Crystal record: Li6PO5I (F-43m)

Li6PO5I was built from Li6PO5Br (F-43m) by replacing Br by I.

Structure relaxed by HSE06 in the program VASP. Relaxed separately: r2SCAN (VASP).

Computing times, on virtual CPUs of a shared Intel Xeon server
Method | k-points | One run
HSE06 (VASP) | 4×4×4 | not given
r2SCAN (VASP) | 5×5×5 | not given
rSCAN (GPAW) | 5×5×5 | 2.1 min on 2 CPUs
DSH (VASP) | 3×3×3 | not given
HSE06+BSE (VASP) | 6×6×6 | not given
One run is the wall time to compute the 13-atom cell from scratch, at fixed geometry with those k-points, plus any analysis of its bands, orbitals and charges, which differs between methods. One run of DSH (VASP) leaves out the run for its permittivity. Semilocal runs correct the energies, forces and stresses of HSE06 (VASP) for a coarse k-mesh, and a single run's time leaves them out. The time of a method with +BSE in its name includes its semilocal bands and screening, but not the run whose gap it borrows.

Spin-orbit coupling is left out of the properties listed below, though the crystal holds I. The formation energy's elemental references include the I2 molecule and orthorhombic P. For the thermal conductivity, force constants were fitted to randomly displaced supercells, with k-meshes of their own, for the phonons' Boltzmann equation with three-phonon, four-phonon and isotope scattering. The crystal is perfect, ordered and at its 0 K volume, and conduction and scattering by electrons are left out. With r2SCAN or PBEsol, half of about 90 measured crystals came within a fifth and nine in ten within a factor of 2, not counting the softest and most anharmonic, for which no value is given. Heat that tunnels between modes is added, by Wigner's formula. Where no program gave Born charges under r2SCAN, PBEsol's were used, which in eleven tests changed a value by up to 4%. Where vibrations are sensitive to thermal motion, as here, PBEsol has typically come out a sixth too low.

data_Li6PO5I
_symmetry_space_group_name_H-M 'F-43m'
_symmetry_Int_Tables_number 216
_cell_length_a 8.398
_cell_length_b 8.398
_cell_length_c 8.398
_cell_angle_alpha 90
_cell_angle_beta 90
_cell_angle_gamma 90
loop_
_atom_site_label
_atom_site_fract_x
_atom_site_fract_y
_atom_site_fract_z
Li1 0 0 0.2318
O1 0 0 0
O2 0.144 0.144 0.644
P1 0.25 0.25 0.75
I1 0.25 0.25 0.25

Band gap (eV): HSE06 gives 6.91, r2SCAN gives 6.20
Formation energy (eV/atom): HSE06 gives −2.217, r2SCAN gives −2.321
Volume per atom (Å³): HSE06 gives 11.39, r2SCAN gives 11.36
Mean lattice thermal conductivity at 300 K (W/(m K)): r2SCAN gives 4.65

In HSE06 the gap is indirect; the valence edge is mainly O p and I p; the conduction edge is mainly O s and Li s. Excitons were added by the Bethe-Salpeter equation (HSE06+BSE, in VASP), on PBEsol bands moved rigidly to the gap of HSE06. In tests, such excitons' binding energies lay up to 35% above those of published calculations. The ions are held still. In a polar crystal their screening weakens the real binding, at times severalfold if it is well under 1 eV. The equation's k-mesh and limited bands can put its refractive index 5% off, or 10% near the absorption edge. HSE06's gap is often 1 to 3 eV too narrow in a wide-gap crystal, and about 1 eV in a thin film, which puts the excitons too low by as much, and an index up to 15% too high. In HSE06+BSE, the lowest direct exciton's binding energy is 0.72 eV, the lowest bright exciton's energy is 6.23 eV and the mean refractive index at 589 nm is 1.86. The binding energy counts from the smallest direct gap, and that exciton is bright.

At 0 K, PBEsol in the program VASP finds no imaginary vibration at the zone centre.